Monoclinic MgPb3V2O9 from first principles

The starting structure is that of MgPb3Nb2O9 (Cm), with Nb replaced by V.

VASP relaxed the atoms and the lattice in PBE+U, with PBE PAW potentials (O, Mg, V_pv, Pb_d), a 520 eV cutoff, Gaussian smearing of 0.05 eV, U = 3.25 eV on V d and 4×4×4 k-points along the computed cell's own vectors. r2SCAN was run once at that geometry, with no U, from the same starting spins. The spins are collinear and spin–orbit coupling is left out, so no moment has an orbital part. An atom's moment is the part within a sphere round it, so the atoms' moments needn't add up to the cell's.

Computing times, on virtual CPUs of a shared Intel Xeon server
Method | k-points | Work | Runs | Total CPU time
PBE+U (VASP) | 4×4×4 | 1 cell of 15 atoms, relaxed | 5 | 80 min
r2SCAN (VASP) | 4×4×4 | 1 cell of 15 atoms, fixed geometry | 1 | 54 min
A total includes any relaxation, mostly from another method's geometry, and further runs for band edges, spin states, other properties or references, whose cells and meshes can differ.

The atoms moved far, or the cell changed much in shape, as it relaxed. So its bonds may not be those of the starting structure. The PBE+U formation energy is against the pure elements, each relaxed by the same method but with no U on V. It includes the fitted corrections of Wang et al. (2021) that the Materials Project uses: −0.687 eV for each O and −1.700 eV for each V. In a test on known compounds, such values lay typically 0.05 eV per atom from measured enthalpies, and over 0.18 in one case of ten. It doesn't show whether the crystal is stable against other compounds.

The crystal is monoclinic (Cm). Its 15-atom cell in extended XYZ format, in Å:
15
Lattice="2.766 -8.0241 0.1435 2.766 8.0241 0.1435 0.1733 0 5.2498" pbc="T T T"
O 4.121 1.407 2.162
O 1.24 -1.445 2.981
O 2.124 4.412 3.437
O 1.24 1.445 2.981
O 2.124 -4.412 3.437
O 4.121 -1.407 2.162
O 3.3 -4.906 0.838
O 3.3 4.906 0.838
O 2.075 0 0.213
Mg 2.595 0 2.113
V 2.717 5.594 2.334
V 2.717 -5.594 2.334
Pb 2.831 2.632 4.859
Pb 2.831 -2.632 4.859
Pb 0.247 0 4.668

Spin moments in μB, in the same order of atoms:
PBE+U: 0.00 0.00 0.00 0.00 0.00 0.00 0.00 0.00 0.00 0.00 0.00 0.00 0.00 0.00 0.00
r2SCAN: 0.00 0.00 0.00 0.00 0.00 0.00 0.00 0.00 0.00 0.00 0.00 0.00 0.00 0.00 0.00

Property | Method and value
Net spin moment of the 15-atom cell | PBE+U gives 0.00 μB, r2SCAN gives 0.01 μB
Formation energy | PBE+U gives −2.164 eV/atom
Volume | PBE+U gives 15.51 Å³ per atom

In PBE+U the state given has no atom with a moment of 0.1 μB or more, and a gap at the computed k-points. Its spins started with sizes of 3 μB on V. The crystal was first relaxed from a start with parallel spins, and one other pattern of signs was then tried at that geometry. That ended with much the same moments as the first. An order that wasn't tried may lie lower. The relaxation kept the symmetry of the atoms and their starting spins. Any distortions of under 0.02 Å were then averaged out.